Relaxed structures: YOs2

Films of YOs2 with (10-10) faces were cut to different thicknesses. Each has the bulk's composition, and bare surfaces. The in-plane lattice was held at the bulk's, and all atoms relaxed.

The (10-10) surface of YOs2 (P63/mmc), 4.5 Å film, relaxed in r2SCAN (VASP):
12
Lattice="5.2671 0 0 0 8.9307 0 0 0 16.1119" pbc="T T F"
Y 0 0.404 6.402
Y 0 4.061 6.402
Os 2.634 2.233 6.519
Os 1.16 6.698 7.585
Os 4.107 6.698 7.585
Os 2.634 0 8.056
Os 2.634 4.465 8.056
Os 1.16 2.233 8.527
Os 4.107 2.233 8.527
Os 2.634 6.698 9.593
Y 0 4.869 9.71
Y 0 8.527 9.71

The (10-10) surface of YOs2 (P63/mmc), 4.5 Å film, relaxed in PBEsol (VASP):
12
Lattice="5.2481 0 0 0 8.8157 0 0 0 16.1119" pbc="T T F"
Y 0 0.416 6.422
Y 0 3.992 6.422
Os 2.624 2.204 6.545
Os 1.167 6.612 7.544
Os 4.081 6.612 7.544
Os 2.624 0 8.056
Os 2.624 4.408 8.056
Os 1.167 2.204 8.568
Os 4.081 2.204 8.568
Os 2.624 6.612 9.567
Y 0 4.823 9.69
Y 0 8.4 9.69

The (10-10) surface of YOs2 (P63/mmc), 9.1 Å film, relaxed in r2SCAN (VASP):
24
Lattice="5.2671 0 0 0 8.9307 0 0 0 20.6568" pbc="T T F"
Y 0 0.436 6.395
Y 0 4.03 6.395
Os 2.634 2.233 6.594
Os 1.22 6.698 7.449
Os 4.047 6.698 7.449
Os 2.634 0.022 7.801
Os 2.634 4.443 7.801
Os 1.22 2.233 8.713
Os 4.047 2.233 8.713
Y 0 5.058 9.626
Y 0 8.338 9.626
Os 2.634 6.698 9.655
Y 2.634 0.593 11.031
Os 0 2.233 11.002
Y 2.634 3.872 11.031
Os 1.414 6.698 11.944
Os 3.853 6.698 11.944
Os 0 4.488 12.856
Os 0 8.908 12.856
Os 1.414 2.233 13.208
Os 3.854 2.233 13.208
Os 0 6.698 14.062
Y 2.634 4.901 14.262
Y 2.634 8.495 14.262

The (10-10) surface of YOs2 (P63/mmc), 9.1 Å film, relaxed in PBEsol (VASP):
24
Lattice="5.2481 0 0 0 8.8157 0 0 0 20.6568" pbc="T T F"
Y 0 0.445 6.438
Y 0 3.963 6.438
Os 2.624 2.204 6.612
Os 1.216 6.612 7.447
Os 4.032 6.612 7.447
Os 2.624 0.009 7.842
Os 2.624 4.399 7.842
Os 1.222 2.204 8.73
Os 4.026 2.204 8.73
Y 0 4.988 9.631
Os 2.624 6.612 9.643
Y 0 8.236 9.631
Y 2.624 0.58 11.026
Os 0 2.204 11.014
Y 2.624 3.828 11.026
Os 1.402 6.612 11.927
Os 3.846 6.612 11.927
Os 0 4.417 12.815
Os 0 8.806 12.815
Os 1.408 2.204 13.21
Os 3.84 2.204 13.21
Os 0 6.612 14.045
Y 2.624 4.853 14.219
Y 2.624 8.371 14.219

The (10-10) surface of YOs2 (P63/mmc), 13.6 Å film, relaxed in r2SCAN (VASP):
36
Lattice="5.2671 0 0 0 8.9307 0 0 0 25.2018" pbc="T T F"
Y 0 0.433 6.372
Y 0 4.032 6.372
Os 2.634 2.233 6.603
Os 1.241 6.698 7.428
Os 4.026 6.698 7.428
Os 2.634 0.039 7.768
Os 2.634 4.426 7.768
Os 1.214 2.233 8.735
Os 4.053 2.233 8.735
Y 0 5.035 9.556
Y 0 8.361 9.556
Os 2.634 6.698 9.67
Y 2.634 0.609 11.045
Y 2.634 3.856 11.045
Os 0 2.233 11.052
Os 1.337 6.698 11.841
Os 3.93 6.698 11.841
Os 0 0 12.601
Os 0 4.465 12.601
Os 1.337 2.233 13.361
Os 3.93 2.233 13.361
Os 0 6.698 14.15
Y 2.634 5.074 14.157
Y 2.634 8.322 14.157
Os 2.634 2.233 15.532
Y 0 0.569 15.646
Y 0 3.896 15.646
Os 1.214 6.698 16.467
Os 4.053 6.698 16.467
Os 2.634 4.504 17.434
Os 2.634 8.892 17.434
Os 1.241 2.233 17.774
Os 4.026 2.233 17.774
Os 2.634 6.698 18.598
Y 0 4.898 18.83
Y 0 8.498 18.83

The (10-10) surface of YOs2 (P63/mmc), 13.6 Å film, relaxed in PBEsol (VASP):
36
Lattice="5.2481 0 0 0 8.8157 0 0 0 25.2018" pbc="T T F"
Y 0 0.444 6.429
Y 0 3.964 6.429
Os 2.624 2.204 6.62
Os 1.23 6.612 7.452
Os 4.018 6.612 7.452
Os 2.624 0.027 7.818
Os 2.624 4.381 7.818
Os 1.218 2.204 8.753
Os 4.03 2.204 8.753
Y 0 4.967 9.584
Y 0 8.257 9.584
Os 2.624 6.612 9.666
Y 2.624 0.593 11.049
Y 2.624 3.815 11.049
Os 0 2.204 11.06
Os 1.342 6.612 11.848
Os 3.906 6.612 11.848
Os 0 0 12.601
Os 0 4.408 12.601
Os 1.342 2.204 13.353
Os 3.906 2.204 13.353
Os 0 6.612 14.142
Y 2.624 5.001 14.153
Y 2.624 8.223 14.153
Os 2.624 2.204 15.536
Y 0 0.559 15.618
Y 0 3.849 15.618
Os 1.218 6.612 16.448
Os 4.03 6.612 16.448
Os 2.624 4.435 17.384
Os 2.624 8.789 17.384
Os 1.23 2.204 17.749
Os 4.018 2.204 17.749
Os 2.624 6.612 18.581
Y 0 4.852 18.773
Y 0 8.372 18.773
